Tetragonal PrFeIrSi2 from first principles

The starting structure is that of SmIr2Si2 (P4/nmm), with Sm replaced by Pr, and the Ir on one of its sites replaced by Fe.

Method
VASP relaxed the atoms and the lattice in PBE, with PBE PAW potentials (Si, Fe_pv, Pr_3, Ir), a 520 eV cutoff, Gaussian smearing of 0.1 eV and 7×7×3 k-points along the computed cell's own vectors. The spins are collinear and spin–orbit coupling is left out, so no moment has an orbital part. An atom's moment is the part within a sphere round it, so the atoms' moments needn't add up to the cell's. In a test, such moments on V to Ni lay typically 0.2 to 0.4 μB from measured ordered moments. In a test, a search of spin orders like the one below ended with antiparallel spins for three in four known antiferromagnets, and with parallel ones for seven in eight ferromagnets.

Computing times, on virtual CPUs of a shared Intel Xeon server
Method | k-points | Work | Runs | Total CPU time
PBE (VASP) | 7×7×3 | 1 cell of 10 atoms, relaxed | 8 | 1.9 h
A total includes any relaxation, mostly from another method's geometry, and further runs for band edges, spin states, other properties or references, whose cells and meshes can differ.

A machine-learned potential finds that the relaxed structure, once disturbed, distorts and gains about 30 meV per atom or more. The 4f electrons of Pr are frozen in the core, as in Pr³⁺, so no computed moment includes theirs. By Hund's rules the free ion has 3.2 μB, from spin and orbit together, and a crystal's field can lower that. The PBE formation energy is against the pure elements, each relaxed by the same method, and has no fitted corrections. In a test on known compounds, such values lay typically 0.05 eV per atom from measured enthalpies, and over 0.18 in one case of ten. It doesn't show whether the crystal is stable against other compounds.

Results
Net spin moment of the 10-atom cell, without the 4f electrons of Pr: PBE gives 0.00 μB
Formation energy: PBE gives −0.722 eV/atom
Volume: PBE gives 16.66 Å³ per atom

In PBE the state given has antiparallel spins that cancel, and no gap or one of under 0.1 eV. Its spins started with sizes of 3 μB on Fe. The crystal was first relaxed from a start with parallel spins, and two other patterns of signs were then tried at that geometry. The lower lay 10 meV per atom of Fe below the first state, so it was relaxed in its turn and is the one given. The first had parallel spins, with a net moment of 2.22 μB for this cell. So small a difference leaves the true order open. The relaxation kept the symmetry of the atoms and their starting spins. Any distortions of under 0.02 Å were then averaged out.

Structure
The crystal is tetragonal (P4/nmm). Its 10-atom cell in POSCAR format:
PrFeIrSi2
1.0
4.1269 0 0
0 4.1269 0
0 0 9.7827
Si Fe Pr Ir
4 2 2 2
Direct
0 0 0.5
0.5 0.5 0.5
0 0.5 0.8656
0.5 0 0.1344
0 0.5 0.622
0.5 0 0.378
0 0.5 0.2601
0.5 0 0.7399
0 0 0
0.5 0.5 0

Spin moments in μB, without the 4f electrons of Pr, in the same order of atoms:
PBE: 0.00 0.00 −0.02 0.02 1.11 −1.11 0.02 −0.02 0.00 0.00